Relaxed structures: ZrMoS4

The amount of Br in ZrMoS4 was varied, by putting it in place of one S atom (next to 2 Mo and 1 Zr) in cells of 24 and 12 atoms. In each cell the atoms and the lattice relaxed.

Br substituting for S (next to 2 Mo and 1 Zr) in ZrMoS4 (Pmma), 6.25% Br, relaxed in PBE+D3(BJ) (GPAW):
24
Lattice="0 6.6518 0 0.024 -3.3259 -5.8546 -11.9722 0 0.0478" pbc="T T T"
Zr -8.986 -1.663 -4.809
Br -4.673 -1.663 -4.798
S -1.49 -1.663 -4.755
Zr -8.993 1.663 -4.814
S -4.458 1.663 -4.77
S -1.389 1.663 -4.764
S -10.58 -0.003 -3.788
S -7.404 0.007 -3.78
Mo -2.936 0.067 -3.837
S -10.58 3.329 -3.788
S -7.404 3.319 -3.78
Mo -2.936 3.259 -3.837
S -4.534 0.007 -2
S -1.328 0.004 -2.032
S -4.534 3.319 -2
S -1.328 3.322 -2.032
Mo -9 -0.005 -1.927
Mo -9 3.33 -1.927
S -10.523 1.663 -1.049
S -7.472 1.663 -1.045
Zr -2.908 1.663 -1.041
S -10.53 4.989 -1.049
S -7.465 4.989 -1.041
Zr -2.926 4.989 -1.017

Br substituting for S (next to 2 Mo and 1 Zr) in ZrMoS4 (Pmma), 12.5% Br, relaxed in PBE+D3(BJ) (GPAW):
12
Lattice="0 3.3379 0 -0.0435 0 5.8599 12.0777 0 -0.087" pbc="T T T"
Zr 2.962 1.669 0.984
Br 7.372 1.669 0.982
S 10.588 1.669 1.026
S 1.375 0 2.003
S 4.547 0 2.016
Mo 9.118 0 1.97
S 10.724 0 3.741
S 7.522 0 3.795
Mo 2.953 0 3.87
S 1.425 1.669 4.742
Zr 9.14 1.669 4.75
S 4.479 1.669 4.76
